Relaxed structures from a DFT study of interstitial Mo in Pb2ZrTiO6 (R3m)

They can include metastable forms and reference structures, such as a clean host or a free molecule. Learned potentials proposed many of the starting structures, and made any amorphous part.

A periodic cell (MoO78Pb26Ti13Zr13, charge +4, atomic moments summing to 1.8 μB), relaxed in r2SCAN:
131
Lattice="11.4679 -3.3105 4.7477 8.6009 1.6552 -9.4954 2.867 8.2762 9.4954" pbc="T T T"
O 9.984 2.454 -7.62
Ti 8.639 1.638 -6.259
O 7.184 0.852 -5.308
O 10.051 0.851 -5.303
O 12.919 0.893 -5.285
O 15.802 0.859 -5.289
O 8.557 3.339 -5.341
Pb 11.599 3.3 -4.811
Zr 17.257 0.01 -3.864
Zr 8.691 4.903 -3.9
Zr 11.538 0.021 -3.846
O 13.01 -0.889 -2.861
O 15.724 -0.918 -2.899
O 18.743 -0.904 -2.872
O 5.652 1.803 -2.903
O 11.407 1.769 -2.858
O 7.105 4.056 -2.876
O 10.173 4.116 -2.871
O 12.861 4.06 -2.879
O 17.194 1.747 -2.83
Pb 14.47 1.733 -2.588
Pb 8.806 1.573 -2.482
Pb 11.606 6.641 -2.461
Ti 5.866 3.163 -1.552
Ti 14.366 -1.692 -1.533
Ti 17.211 3.327 -1.519
Ti 11.469 3.359 -1.517
O 2.845 0.011 -0.559
O 14.395 -0.049 -0.599
O 4.36 2.425 -0.591
O 10.03 2.522 -0.564
O 12.871 2.49 -0.597
O 15.715 2.499 -0.63
O 11.459 4.996 -0.583
O 12.917 7.457 -0.563
O 8.667 0.008 -0.538
O 7.169 2.425 -0.543
O 17.142 4.922 -0.457
O 10.063 7.464 -0.536
O 18.533 2.497 -0.421
Pb 11.379 -0.075 -0.094
Pb 5.845 0.051 -0.052
Pb 17.337 0.076 -0.119
Pb 8.708 5.028 -0.059
Pb 14.497 5.018 -0.119
Pb 0.073 0.007 -0.029
Zr 14.191 1.564 0.624
Zr 2.944 1.63 0.848
Zr 8.657 1.694 0.889
Zr 11.516 6.631 0.871
O 12.806 0.732 1.812
O 2.783 3.438 1.844
Pb 17.813 3.657 1.767
O 11.446 -1.565 1.913
O 4.396 0.78 1.914
O 7.105 0.799 1.875
O 10.133 0.796 1.926
O 15.776 0.883 1.911
O 14.374 3.276 1.92
O 8.563 3.434 1.881
O 20.016 3.402 1.858
O 9.995 5.725 1.879
O 13.006 5.673 1.864
O 18.685 5.701 1.86
O 7.296 5.774 1.891
O 15.67 5.765 1.879
O 11.513 8.374 1.896
Pb 8.65 -1.603 2.304
Pb 14.39 -1.611 2.298
Pb 5.849 3.339 2.286
Pb 11.509 3.365 2.312
Pb 8.668 8.312 2.293
Pb 14.405 8.437 2.307
Mo 15.743 2.466 3.071
Ti 11.466 -0.006 3.192
Ti 8.629 4.99 3.246
Ti 14.253 5.136 3.224
Ti 5.794 0.03 3.256
Ti 20.159 5.009 3.294
O 10.068 -0.798 4.191
O 12.972 -0.73 4.183
O 17.147 1.638 4.185
O 5.789 1.681 4.188
O 11.612 1.665 4.206
O 4.257 4.091 4.208
O 10.015 4.074 4.176
O 15.717 4.087 4.191
O 7.153 4.189 4.17
O 12.864 4.234 4.169
O 18.687 4.181 4.194
O 8.659 6.615 4.211
O 14.334 6.665 4.197
O 20.09 6.664 4.15
Pb 8.624 1.677 4.707
Pb 17.307 6.631 4.681
Pb 5.818 6.669 4.69
Pb 11.493 6.706 4.725
Pb 13.907 1.467 4.82
Zr 5.768 3.346 5.619
Zr 11.419 3.393 5.629
Zr 8.626 8.293 5.61
Zr 17.266 3.319 5.66
O 7.27 2.439 6.62
O 12.984 2.467 6.589
O 17.171 5.071 6.596
O 4.411 7.4 6.636
O 7.124 7.372 6.637
O 12.824 7.45 6.638
O 9.965 2.44 6.67
O 15.743 2.464 6.738
O 5.705 5.067 6.654
O 11.439 5.102 6.658
O 10.124 7.446 6.655
Pb 14.427 4.967 7.02
Pb 11.548 -0.024 7.051
Pb 8.634 5.081 7.056
Ti 14.43 1.678 7.99
Ti 5.748 6.646 7.987
Ti 11.487 6.627 8.012
O 12.849 0.883 8.899
O 14.26 3.311 8.946
O 18.632 5.715 8.897
O 7.156 5.764 8.932
O 10.014 5.848 8.94
O 12.909 5.8 8.945
O 15.776 5.769 8.917
Pb 11.744 3.322 9.319
Zr 14.383 4.97 10.388
Zr 8.589 5.059 10.37
O 12.831 4.065 11.356
O 8.623 6.744 11.424

A periodic cell (MoO78Pb26Ti13Zr13, charge +2, atomic moments summing to 3.6 μB), relaxed in r2SCAN:
131
Lattice="11.4679 -3.3105 4.7477 8.6009 1.6552 -9.4954 2.867 8.2762 9.4954" pbc="T T T"
O 9.976 2.415 -7.617
Ti 8.617 1.62 -6.26
O 7.171 0.845 -5.316
O 10.035 0.821 -5.306
O 15.79 0.831 -5.319
O 12.904 0.873 -5.305
O 8.593 3.317 -5.332
Pb 11.58 3.259 -4.811
Zr 11.506 -0.006 -3.865
Zr 17.226 -0.011 -3.876
Zr 8.7 4.908 -3.889
O 13.002 -0.926 -2.891
O 15.708 -0.91 -2.89
O 18.748 -0.866 -2.874
O 11.452 1.733 -2.862
O 17.179 1.749 -2.878
O 5.717 1.761 -2.886
O 12.859 4.033 -2.876
O 7.119 4.054 -2.892
O 10.17 4.07 -2.87
Pb 8.715 1.614 -2.463
Pb 14.393 1.678 -2.532
Pb 11.551 6.648 -2.449
Ti 17.197 3.307 -1.579
Ti 14.353 -1.685 -1.527
Ti 5.812 3.216 -1.535
Ti 11.479 3.335 -1.507
O 2.871 -0.001 -0.562
O 8.668 -0.01 -0.556
O 14.347 -0.027 -0.61
O 4.343 2.424 -0.58
O 7.179 2.4 -0.585
O 10.041 2.486 -0.572
O 12.881 2.454 -0.585
O 15.742 2.485 -0.619
O 11.485 4.974 -0.584
O 10.082 7.457 -0.568
O 12.917 7.451 -0.568
O 18.571 2.456 -0.516
O 17.165 4.924 -0.515
Pb 11.418 -0.01 -0.079
Pb 17.32 0.033 -0.084
Pb 5.799 0.067 -0.061
Pb 8.613 5.037 -0.063
Pb 14.453 5.023 -0.088
Zr 14.253 1.593 0.707
Zr 2.907 1.612 0.879
Zr 8.633 1.68 0.878
Zr 11.489 6.619 0.868
Pb 17.778 3.643 1.596
O 12.827 0.738 1.837
O 11.442 -1.553 1.886
O 4.401 0.776 1.894
O 7.094 0.793 1.864
O 10.141 0.8 1.893
O 15.823 0.778 1.886
O 2.802 3.376 1.928
O 8.539 3.424 1.866
O 14.329 3.353 1.894
O 20.086 3.395 1.874
O 9.974 5.718 1.868
O 13.002 5.725 1.865
O 7.286 5.786 1.884
O 15.686 5.766 1.855
O 18.722 5.772 1.896
O 11.485 8.371 1.884
Pb 8.62 -1.682 2.292
Pb 14.362 -1.607 2.315
Pb 5.814 3.329 2.284
Pb 11.5 3.353 2.309
Pb 8.575 8.261 2.285
Pb 14.371 8.339 2.302
Mo 15.781 2.471 3.08
Ti 5.773 0.008 3.245
Ti 11.434 -0.014 3.202
Ti 8.612 4.978 3.234
Ti 14.287 5.058 3.221
Ti 20.12 4.977 3.277
O 10.038 -0.805 4.173
O 12.926 -0.798 4.176
O 17.257 1.584 4.247
O 5.774 1.664 4.177
O 11.525 1.655 4.184
O 4.269 4.099 4.223
O 10.011 4.092 4.162
O 7.143 4.175 4.165
O 12.862 4.205 4.165
O 15.736 4.189 4.246
O 18.716 4.172 4.226
O 8.635 6.614 4.188
O 20.126 6.647 4.162
O 14.332 6.655 4.158
Pb 8.601 1.652 4.671
Pb 5.808 6.643 4.697
Pb 17.253 6.572 4.683
Pb 11.486 6.664 4.71
Pb 13.894 1.432 4.831
Zr 5.749 3.326 5.621
Zr 17.205 3.295 5.627
Zr 11.419 3.362 5.626
Zr 8.621 8.287 5.612
O 7.266 2.434 6.609
O 9.939 2.426 6.623
O 17.231 5.05 6.62
O 5.718 5.057 6.644
O 11.418 5.081 6.635
O 4.42 7.407 6.632
O 7.131 7.351 6.63
O 10.141 7.434 6.634
O 12.84 7.38 6.626
O 15.719 2.434 6.725
O 12.942 2.482 6.665
Pb 8.612 5.047 7.047
Pb 14.382 4.961 7.024
Pb 11.503 -0.04 7.08
Ti 14.411 1.649 8
Ti 5.742 6.638 7.988
Ti 11.483 6.625 7.995
O 12.864 0.868 8.923
O 12.894 5.749 8.922
O 18.628 5.738 8.917
O 7.16 5.762 8.926
O 10.013 5.839 8.919
O 15.768 5.768 8.902
O 14.279 3.297 8.963
Pb 11.771 3.331 9.305
Pb 2.894 8.271 9.464
Zr 14.388 4.98 10.381
Zr 8.614 5.05 10.355
O 12.85 4.076 11.349
O 8.609 6.742 11.397

A periodic cell (MoO78Pb26Ti13Zr13, atomic moments summing to 1.8 μB), relaxed in r2SCAN:
131
Lattice="11.4679 -3.3105 4.7477 8.6009 1.6552 -9.4954 2.867 8.2762 9.4954" pbc="T T T"
O 9.948 2.492 -7.611
Ti 8.587 1.626 -6.264
O 7.168 0.891 -5.305
O 10.03 0.878 -5.299
O 12.909 0.897 -5.294
O 8.551 3.343 -5.329
Pb 11.559 3.246 -4.797
Zr 11.482 -0.001 -3.875
Zr 17.193 0.011 -3.874
Zr 8.703 4.942 -3.896
O 12.98 -0.936 -2.896
O 15.685 -0.85 -2.864
O 18.744 -0.808 -2.881
O 5.785 1.742 -2.91
O 11.503 1.745 -2.857
O 17.193 1.778 -2.888
O 7.132 4.08 -2.893
O 10.167 4.085 -2.874
O 12.86 4.061 -2.868
Pb 8.59 1.661 -2.464
Pb 14.332 1.682 -2.453
Pb 11.546 6.665 -2.453
Ti 5.752 3.307 -1.573
Ti 17.191 3.33 -1.564
Ti 14.34 -1.639 -1.516
Ti 11.49 3.34 -1.496
O 2.846 0.012 -0.561
O 8.656 -0.011 -0.555
O 14.301 -0.005 -0.579
O 4.349 2.388 -0.574
O 7.194 2.372 -0.619
O 10.063 2.491 -0.565
O 12.887 2.473 -0.556
O 15.737 2.506 -0.608
O 11.495 4.998 -0.586
O 10.079 7.501 -0.577
O 12.915 7.457 -0.594
O 18.568 2.478 -0.529
O 17.17 4.955 -0.54
Pb 17.361 -0.027 -0.101
Pb 11.505 0.101 -0.075
Pb 5.785 0.175 -0.098
Pb 8.555 5.047 -0.071
Pb 14.401 5.119 -0.092
Zr 8.617 1.7 0.849
Zr 14.349 1.679 0.831
Zr 2.893 1.625 0.886
Zr 11.455 6.654 0.859
Pb 17.725 3.649 1.649
O 12.81 0.776 1.819
O 8.507 3.453 1.837
O 15.708 5.794 1.85
O 7.312 5.872 1.848
O 13.016 5.852 1.837
O 5.751 -1.511 1.907
O 11.449 -1.527 1.88
O 15.849 0.702 1.92
O 4.409 0.816 1.894
O 7.091 0.822 1.857
O 10.124 0.823 1.89
O 2.854 3.415 1.902
O 20.084 3.418 1.876
O 14.249 3.466 1.925
O 9.994 5.712 1.876
O 18.722 5.804 1.891
O 11.513 8.418 1.872
Pb 8.365 8.193 2.211
Pb 8.606 -1.609 2.29
Pb 14.37 -1.589 2.316
Pb 5.776 3.308 2.274
Pb 11.473 3.386 2.3
Pb 14.311 8.254 2.303
Mo 15.765 2.495 3.101
Ti 5.746 0.013 3.241
Ti 11.43 0.016 3.191
Ti 8.582 4.992 3.212
Ti 14.309 5.007 3.192
Ti 20.111 5.02 3.259
O 7.11 4.201 4.134
O 14.298 6.721 4.133
O 7.207 -0.776 4.161
O 10.044 -0.78 4.172
O 12.934 -0.764 4.161
O 5.762 1.691 4.163
O 11.522 1.686 4.163
O 4.247 4.109 4.236
O 9.97 4.099 4.158
O 18.717 4.206 4.21
O 12.801 4.277 4.164
O 8.603 6.623 4.174
O 20.126 6.68 4.166
O 17.316 1.539 4.303
O 15.701 4.311 4.309
Pb 11.463 -3.27 4.722
Pb 8.581 1.655 4.677
Pb 11.529 6.628 4.685
Pb 17.193 6.558 4.688
Pb 5.771 6.657 4.683
Pb 13.931 1.462 4.803
Zr 17.117 3.273 5.526
Zr 5.743 3.337 5.614
Zr 11.414 3.365 5.612
Zr 8.625 8.278 5.586
O 9.94 2.441 6.624
O 7.271 2.464 6.595
O 12.957 2.516 6.643
O 5.706 5.076 6.628
O 11.385 5.089 6.617
O 17.311 5.063 6.6
O 4.402 7.427 6.621
O 7.111 7.388 6.628
O 10.136 7.443 6.634
O 12.836 7.359 6.615
O 15.73 2.491 6.785
Pb 14.373 4.95 7.025
Pb 8.627 5.042 7.044
Pb 11.455 -0.046 7.069
Ti 14.398 1.665 8.002
Ti 5.738 6.665 7.976
Ti 11.484 6.653 7.985
O 12.852 0.875 8.906
O 12.872 5.728 8.907
O 7.143 5.77 8.92
O 10.012 5.832 8.9
O 15.763 5.758 8.888
O 18.612 5.769 8.924
O 14.257 3.303 8.979
Pb 11.729 3.374 9.312
Zr 8.622 5.091 10.346
Zr 14.371 5.017 10.37
O 12.835 4.11 11.341

A periodic cell (MoO78Pb26Ti13Zr13, charge +6), relaxed in r2SCAN:
131
Lattice="11.4679 -3.3105 4.7477 8.6009 1.6552 -9.4954 2.867 8.2762 9.4954" pbc="T T T"
O 9.975 2.535 -7.646
Ti 8.612 1.665 -6.227
O 7.198 0.87 -5.252
O 10.088 0.935 -5.297
O 12.889 0.954 -5.279
O 8.568 3.34 -5.305
O 15.723 0.88 -5.218
Pb 11.434 3.279 -4.781
Zr 11.495 0.02 -3.868
Zr 17.285 -0.044 -3.875
Zr 8.545 4.953 -3.843
O 13.007 -0.879 -2.902
O 15.67 -0.8 -2.904
Pb 14.482 1.33 -2.907
O 10.086 4.126 -2.851
O 18.743 -0.912 -2.828
O 5.792 1.728 -2.799
O 17.109 1.744 -2.808
O 11.414 1.761 -2.785
O 6.978 4.136 -2.846
O 12.763 4.156 -2.796
Pb 8.717 1.483 -2.474
Pb 11.379 6.501 -2.443
Ti 14.353 -1.741 -1.535
Ti 5.915 3.283 -1.52
Ti 11.385 3.325 -1.511
Ti 17.269 3.316 -1.525
O 14.365 0.072 -0.751
O 4.101 2.838 -0.722
O 2.86 0.033 -0.561
O 18.709 2.561 -0.566
O 11.329 5.039 -0.566
O 8.705 0.022 -0.549
O 9.937 2.579 -0.545
O 12.953 7.384 -0.492
O 10.06 7.533 -0.462
O 7.091 2.468 -0.433
O 12.78 2.713 -0.374
O 15.845 2.716 -0.414
Pb 17.279 -0.257 -0.182
Pb 11.314 -0.229 -0.183
Pb 14.285 5.123 -0.209
Pb 5.761 -0.115 -0.034
Pb 8.733 4.894 -0.024
Pb 11.484 9.786 -0.031
Zr 14.32 1.732 0.331
Zr 2.878 1.741 0.844
Zr 8.612 1.637 0.905
Zr 17.138 6.55 0.915
Zr 11.51 6.569 0.949
O 12.99 0.508 1.719
O 15.681 0.506 1.718
O 4.404 0.886 1.821
O 15.661 5.462 1.844
O 7.108 0.727 1.903
O 10.233 0.846 1.869
O 20.076 3.409 1.947
O 2.902 3.486 1.95
O 13.001 5.462 1.852
O 9.97 5.761 1.935
O 18.7 5.781 1.925
O 11.579 8.361 1.927
Pb 14.341 -2.229 1.969
O 11.42 -1.577 1.963
O 8.623 3.394 1.952
O 7.297 5.779 1.955
Pb 8.478 -1.89 2.222
Pb 5.744 3.264 2.334
Pb 11.442 3.324 2.299
Pb 17.185 3.322 2.334
Pb 8.643 8.137 2.314
Pb 14.343 8.519 2.297
O 14.345 2.486 2.403
Mo 14.335 0.653 2.958
Ti 5.78 0.007 3.229
Ti 11.298 -0.003 3.2
Ti 8.588 4.945 3.288
Ti 20.11 4.927 3.28
Ti 14.342 5.076 3.332
O 13.108 -0.464 4.035
O 11.523 1.701 4.129
O 14.32 6.699 4.126
O 5.773 1.698 4.192
O 17.18 1.681 4.169
O 7.165 4.193 4.247
O 10.062 4.188 4.236
O 18.612 4.2 4.21
O 8.629 6.645 4.221
O 20.032 6.652 4.199
O 10.084 -0.76 4.295
O 4.352 4.21 4.278
O 12.97 4.177 4.314
O 15.737 4.165 4.293
Pb 5.718 6.406 4.638
Pb 8.565 1.628 4.711
Pb 17.308 6.514 4.672
Pb 11.486 6.574 4.755
Pb 14.378 2.096 5.192
Zr 11.419 3.321 5.603
Zr 17.316 3.29 5.617
Zr 5.714 3.245 5.687
Zr 8.659 8.228 5.66
O 9.978 2.379 6.61
O 12.845 7.421 6.633
O 7.329 2.542 6.67
O 5.786 5.058 6.68
O 11.45 5.058 6.715
O 17.332 5.08 6.667
O 4.398 7.417 6.684
O 7.087 7.431 6.671
O 10.165 7.415 6.701
O 12.977 2.54 6.776
O 15.742 2.575 6.781
Pb 8.512 4.851 7.008
Pb 11.524 -0.008 7.072
Pb 14.289 5.011 7.124
Ti 5.724 6.566 8.035
Ti 11.4 6.568 8.026
Ti 14.331 1.635 8.178
O 8.756 3.38 8.899
O 12.918 0.813 9.028
O 14.347 3.315 9.039
O 7.149 5.746 8.979
O 12.961 5.864 8.973
O 15.802 5.855 8.999
O 18.677 5.91 9.011
O 10.058 5.89 9.093
Pb 11.35 3.249 9.436
Zr 14.274 4.914 10.432
O 8.531 6.692 11.427
O 12.76 4.142 11.453

A periodic cell (MoO78Pb26Ti13Zr13, charge -1, atomic moments summing to 0.9 μB), relaxed in r2SCAN:
131
Lattice="11.4679 -3.3105 4.7477 8.6009 1.6552 -9.4954 2.867 8.2762 9.4954" pbc="T T T"
O 9.951 2.484 -7.568
Ti 8.578 1.644 -6.23
O 15.766 0.837 -5.325
O 7.164 0.93 -5.261
O 10.022 0.888 -5.266
O 12.888 0.903 -5.278
O 8.577 3.362 -5.29
Pb 19.998 -1.628 -4.759
Pb 11.507 3.237 -4.771
Zr 11.465 -0.009 -3.856
Zr 17.168 0.012 -3.857
Zr 8.677 4.969 -3.854
O 12.984 -0.909 -2.871
O 5.771 1.755 -2.887
O 17.168 1.788 -2.887
O 7.102 4.115 -2.876
O 10.147 4.088 -2.853
O 15.684 -0.858 -2.837
O 18.753 -0.748 -2.838
O 11.49 1.745 -2.837
O 12.848 4.06 -2.84
Pb 8.553 1.649 -2.45
Pb 14.302 1.702 -2.434
Pb 11.48 6.7 -2.416
Ti 17.166 3.342 -1.573
Ti 14.324 -1.625 -1.49
Ti 5.719 3.307 -1.546
Ti 11.468 3.347 -1.472
O 14.316 0.009 -0.557
O 7.188 2.394 -0.607
O 15.728 2.535 -0.583
O 18.563 2.477 -0.552
O 11.476 5.004 -0.559
O 17.133 5.014 -0.628
O 12.921 7.456 -0.562
O 2.861 0.018 -0.527
O 8.664 -0.005 -0.542
O 4.323 2.412 -0.543
O 10.05 2.504 -0.538
O 12.878 2.481 -0.537
O 10.106 7.541 -0.53
Pb 17.341 -0.012 -0.076
Pb 5.706 0.128 -0.064
Pb 11.472 0.124 -0.057
Pb 14.374 5.139 -0.08
Pb 8.533 5.03 -0.042
Zr 2.856 1.645 0.914
Zr 8.571 1.694 0.863
Zr 14.339 1.691 0.862
Zr 11.439 6.661 0.894
Pb 17.648 3.652 1.649
O 12.802 0.783 1.841
O 11.409 -1.511 1.891
O 15.833 0.709 1.943
O 4.389 0.819 1.898
O 7.067 0.814 1.879
O 10.122 0.864 1.892
O 8.502 3.456 1.856
O 9.988 5.712 1.899
O 15.735 5.75 1.86
O 7.305 5.89 1.87
O 13.031 5.88 1.86
O 11.492 8.427 1.916
O 2.893 3.405 1.987
O 20.135 3.421 1.97
O 14.231 3.466 1.955
O 18.786 5.964 2.003
Pb 8.322 8.186 2.209
Pb 8.548 -1.687 2.299
Pb 14.338 -1.588 2.338
Pb 5.699 3.304 2.302
Pb 11.423 3.352 2.315
Pb 14.294 8.27 2.319
Mo 15.759 2.497 3.136
Ti 11.383 0.008 3.198
Ti 8.559 4.993 3.239
Ti 14.29 4.994 3.211
Ti 5.722 0.013 3.256
Ti 20.091 5.02 3.281
O 14.323 6.724 4.147
O 12.897 -0.783 4.174
O 10.012 -0.738 4.205
O 5.733 1.692 4.17
O 11.479 1.702 4.164
O 9.953 4.107 4.176
O 7.094 4.209 4.152
O 12.791 4.277 4.196
O 8.614 6.633 4.198
O 20.217 6.689 4.23
O 17.304 1.537 4.337
O 4.253 4.144 4.273
O 18.717 4.242 4.258
O 15.685 4.31 4.337
Pb 8.579 1.66 4.671
Pb 5.73 6.648 4.711
Pb 11.476 6.624 4.71
Pb 17.149 6.554 4.71
Pb 13.89 1.446 4.786
Zr 17.09 3.269 5.547
Zr 5.712 3.342 5.632
Zr 11.418 3.365 5.633
Zr 8.6 8.288 5.602
O 7.25 2.448 6.579
O 9.929 2.433 6.613
O 11.345 5.1 6.623
O 17.29 5.067 6.624
O 12.832 7.343 6.631
O 10.146 7.484 6.644
O 12.946 2.582 6.739
O 5.731 5.08 6.656
O 7.105 7.408 6.658
O 4.401 7.45 6.653
O 15.723 2.509 6.825
Pb 11.395 -0.048 7.092
Pb 14.348 4.923 7.051
Pb 8.59 5.025 7.053
Ti 14.368 1.665 8.026
Ti 5.73 6.673 8.008
Ti 11.469 6.656 8.001
O 12.853 5.72 8.922
O 10.003 5.844 8.919
O 15.759 5.779 8.918
O 18.605 5.78 8.946
O 12.837 0.912 8.957
O 14.282 3.316 9.026
O 7.142 5.801 8.958
Pb 11.707 3.345 9.346
Zr 14.36 5.024 10.385
Zr 8.631 5.06 10.366
O 12.856 4.105 11.375
O 8.572 6.768 11.389

A periodic cell (MoO78Pb26Ti13Zr13, charge +1, atomic moments summing to 2.7 μB), relaxed in r2SCAN:
131
Lattice="11.4679 -3.3105 4.7477 8.6009 1.6552 -9.4954 2.867 8.2762 9.4954" pbc="T T T"
O 9.952 2.46 -7.612
Ti 8.605 1.617 -6.267
O 10.029 0.843 -5.304
O 7.164 0.876 -5.317
O 12.91 0.89 -5.3
O 15.802 0.861 -5.332
O 8.558 3.329 -5.328
Pb 11.572 3.236 -4.801
Zr 11.49 -0.012 -3.876
Zr 17.204 0.003 -3.878
Zr 8.703 4.92 -3.897
O 12.996 -0.929 -2.897
O 15.697 -0.861 -2.869
O 18.741 -0.837 -2.883
O 11.503 1.736 -2.867
O 5.781 1.757 -2.9
O 17.193 1.768 -2.887
O 7.113 4.094 -2.89
O 10.161 4.072 -2.868
O 12.852 4.057 -2.878
Pb 8.596 1.657 -2.453
Pb 14.346 1.653 -2.495
Pb 11.543 6.65 -2.452
Ti 5.74 3.313 -1.562
Ti 17.189 3.323 -1.574
Ti 14.343 -1.664 -1.522
Ti 11.486 3.333 -1.507
O 2.859 0.01 -0.566
O 8.667 -0.009 -0.554
O 14.315 -0.009 -0.598
O 4.34 2.42 -0.58
O 7.188 2.393 -0.604
O 10.062 2.486 -0.565
O 12.889 2.463 -0.576
O 15.753 2.494 -0.602
O 11.498 4.987 -0.59
O 10.072 7.472 -0.574
O 12.913 7.458 -0.586
O 18.579 2.479 -0.527
O 17.177 4.94 -0.525
Pb 17.354 -0.017 -0.108
Pb 11.463 0.07 -0.082
Pb 5.794 0.161 -0.091
Pb 8.574 5.047 -0.067
Pb 14.423 5.098 -0.101
Zr 14.308 1.644 0.761
Zr 2.895 1.609 0.889
Zr 8.618 1.701 0.853
Zr 11.474 6.629 0.863
Pb 17.757 3.655 1.591
O 12.834 0.77 1.84
O 13.025 5.807 1.846
O 15.711 5.771 1.848
O 11.465 -1.531 1.877
O 15.828 0.74 1.906
O 4.419 0.816 1.889
O 7.098 0.81 1.859
O 10.141 0.823 1.887
O 2.818 3.394 1.915
O 8.514 3.441 1.855
O 14.303 3.406 1.912
O 20.086 3.413 1.858
O 10.001 5.697 1.875
O 18.728 5.789 1.877
O 7.326 5.857 1.882
O 11.499 8.394 1.875
Pb 8.6 -1.643 2.29
Pb 14.34 -1.591 2.316
Pb 5.805 3.305 2.276
Pb 11.466 3.372 2.299
Pb 8.467 8.237 2.258
Pb 14.332 8.229 2.307
Mo 15.786 2.481 3.111
Ti 5.753 0.007 3.239
Ti 11.423 0.002 3.191
Ti 8.597 4.995 3.223
Ti 14.319 4.978 3.202
Ti 20.111 4.996 3.265
O 14.333 6.683 4.138
O 10.04 -0.796 4.164
O 12.929 -0.777 4.172
O 5.771 1.681 4.168
O 11.523 1.664 4.181
O 4.266 4.113 4.223
O 10.003 4.094 4.15
O 7.134 4.192 4.157
O 12.847 4.225 4.157
O 18.71 4.179 4.198
O 8.635 6.621 4.189
O 20.117 6.66 4.162
O 17.306 1.579 4.318
O 15.748 4.253 4.307
Pb 11.469 -3.295 4.72
Pb 8.582 1.656 4.672
Pb 5.791 6.646 4.693
Pb 11.511 6.645 4.696
Pb 17.213 6.563 4.687
Pb 13.89 1.433 4.818
Zr 5.744 3.33 5.616
Zr 17.168 3.291 5.596
Zr 11.407 3.366 5.617
Zr 8.626 8.29 5.603
O 9.935 2.439 6.618
O 7.265 2.451 6.609
O 5.708 5.069 6.632
O 11.41 5.088 6.619
O 17.309 5.069 6.624
O 4.422 7.427 6.62
O 7.133 7.361 6.635
O 10.153 7.446 6.63
O 12.85 7.357 6.623
O 12.943 2.495 6.65
O 15.718 2.464 6.743
Pb 14.359 4.963 7.025
Pb 8.611 5.063 7.038
Pb 11.467 -0.045 7.077
Ti 14.406 1.652 8.002
Ti 11.485 6.647 7.99
Ti 5.735 6.658 7.979
O 12.863 0.87 8.914
O 12.884 5.738 8.914
O 7.141 5.752 8.921
O 10.008 5.842 8.898
O 15.767 5.762 8.89
O 18.627 5.767 8.932
O 14.271 3.3 8.967
Pb 11.763 3.349 9.305
Zr 8.62 5.083 10.344
Zr 14.379 5.002 10.373
O 12.851 4.096 11.349
O 8.617 6.756 11.402
